Relaxed structures: TeI

Sheets with different numbers of (100) layers were taken from layered TeI, stacked as in the bulk. Each sheet stands free in vacuum, and its atoms and in-plane lattice relaxed.

TeI (P-1), relaxed in PBE+D3(BJ) (VASP):
{"group": "P-1", "cell": {"a": 7.983, "b": 8.164, "c": 9.814, "alpha": 89.78, "beta": 76.26, "gamma": 75.52}, "sites": [["I", "2i", 0.2907, 0.1812, 0.4641], ["I", "2i", 0.2907, 0.6777, 0.4224], ["I", "2i", 0.3004, 0.6867, 0.0624], ["I", "2i", 0.3064, 0.1623, 0.8263], ["Te", "2i", 0.0051, 0.5102, 0.8032], ["Te", "2i", 0.007, 0.9884, 0.805], ["Te", "2i", 0.2674, 0.1876, 0.184], ["Te", "2i", 0.2793, 0.6792, 0.7092]]}

A sheet of TeI (P-1), 1 layer, relaxed in PBE+D3(BJ) (VASP):
16
Lattice="8.0625 0.0141 0 -0.0175 10.0221 0 0 0 17.593" pbc="T T F"
I 2.014 1.21 6.47
I 6.032 8.826 6.47
I 2.007 4.871 6.593
I 6.038 5.165 6.593
Te 6.043 2.404 6.779
Te 2.002 7.632 6.779
Te 4.066 1.946 8.796
Te 8.021 1.953 8.796
Te 0.024 8.083 8.796
Te 3.979 8.09 8.796
Te 6.043 2.404 10.814
Te 2.002 7.632 10.814
I 2.007 4.871 11
I 6.038 5.165 11
I 2.014 1.21 11.123
I 6.032 8.826 11.123

A sheet of TeI (P-1), 2 layers, relaxed in PBE+D3(BJ) (VASP):
32
Lattice="8.09 0.0073 0 -0.0255 10.0135 0 0 0 25.0893" pbc="T T F"
I 1.995 1.243 6.502
I 6.099 8.78 6.455
I 2.013 4.841 6.571
I 6.05 5.168 6.602
Te 6.039 2.411 6.82
Te 2.028 7.603 6.755
Te 4.082 1.938 8.826
Te 8.02 1.935 8.847
Te 0.03 8.092 8.77
Te 3.971 8.071 8.771
Te 2.012 7.668 10.817
Te 6.043 2.37 10.882
I 2.009 4.886 10.941
I 6.043 5.146 10.95
I 1.961 1.085 11.098
I 6.115 8.86 11.052
I -0.01 7.002 13.991
I 3.9 9.248 14.037
I 3.998 2.949 14.139
I 8.032 3.209 14.148
Te 3.998 5.724 14.207
Te 8.029 0.426 14.272
Te 2.021 6.159 16.242
Te 6.07 0.024 16.318
Te 5.959 6.157 16.263
Te 1.896 10.009 16.319
Te 8.013 0.491 18.335
Te 4.002 5.683 18.27
I 3.991 2.926 18.487
I 8.028 3.253 18.518
I 8.046 6.852 18.587
I 3.916 9.328 18.634
